Mg4ZnCd3Te8 (R3m)

Mg4ZnCd3Te8 was built from MgCdTe2 (R3m; itself made from CdTe by substitution) by replacing 25% of the Cd by Zn in an ordered pattern.

The geometry is from PBEsol (our DFT code, 420 eV cutoff) under symmetry constraints. Single-point runs followed with r2SCAN (VASP). Values from the machine-learned potential PET-OMat-S follow a separate relaxation.

Computing times, on virtual CPUs of a shared Intel Xeon (Granite Rapids) server
Method | k-points | One run
PBEsol (our DFT code) | 3×3×3 | 3.7 min on 1 CPU
r2SCAN (VASP) | 3×3×3 | not given
PET-OMat-S | n/a | under 1 s on 1 CPU
One run is the wall time to compute the 16-atom cell from scratch, at fixed geometry with those k-points, plus any analysis of its bands, orbitals and charges, which differs between methods.

Spin-orbit coupling is left out of the properties listed below, though the crystal holds Te.

The crystal is trigonal (R3m). Its primitive cell in POSCAR format:
Mg4ZnCd3Te8
1.0
0 5.2371 7.3971
4.5354 2.6185 -7.3971
-4.5354 2.6185 -7.3971
Mg Zn Cd Te
4 1 3 8
Direct
0.0006 0.5019 0.9994
0.0006 0.9994 0.5019
0.4991 0.5009 0.5009
0.4981 0.9994 0.9994
0.0002 0.9998 0.9998
0.0017 0.5007 0.5007
0.4993 0.9983 0.5007
0.4993 0.5007 0.9983
0.1204 0.8796 0.8796
0.1259 0.3735 0.3735
0.6265 0.8741 0.3735
0.6265 0.3735 0.8741
0.1191 0.3602 0.8809
0.1191 0.8809 0.3602
0.6239 0.3761 0.3761
0.6398 0.8809 0.8809

Property | Method and value
Band gap (eV) | PBEsol gives 1.26, r2SCAN gives 1.87
Formation energy (eV/atom) | PBEsol gives −0.596, PET-OMat-S gives −0.667
Volume per atom (Å³) | PBEsol gives 32.94, PET-OMat-S gives 34.54
Bulk modulus (GPa) | PBEsol gives 39, PET-OMat-S gives 35

In PBEsol the gap is direct in this ordered cell; the valence edge is mainly Te p; the conduction edge is mainly Cd s and Te s.

At 0 K, PBEsol finds no imaginary vibration at the zone centre.